Relaxed structures: Y3GaAlN5

In Y3GaAlN5, a fraction x of the Y atoms was replaced by Sc. Every composition used one cell of 10 atoms with 3 of these sites, and the atoms and the lattice relaxed.

Y2ScGaAlN5 (Cm), relaxed in PBEsol (VASP):
{"group": "Cm", "cell": {"a": 10.41, "b": 3.191, "c": 7.938, "beta": 117.23}, "sites": [["Al", "2a", 0.0045, 0, 0.0038], ["Ga", "2a", 0.0731, 0.5, 0.3602], ["N", "2a", 0.0065, 0, 0.4837], ["N", "2a", 0.1032, 0.5, 0.9275], ["N", "2a", 0.1857, 0, 0.2875], ["N", "2a", 0.3346, 0.5, 0.7462], ["N", "2a", 0.4071, 0, 0.106], ["Sc", "2a", 0.293, 0.5, 0.1916], ["Y", "2a", 0.2026, 0, 0.8062], ["Y", "2a", 0.3897, 0, 0.5873]]}
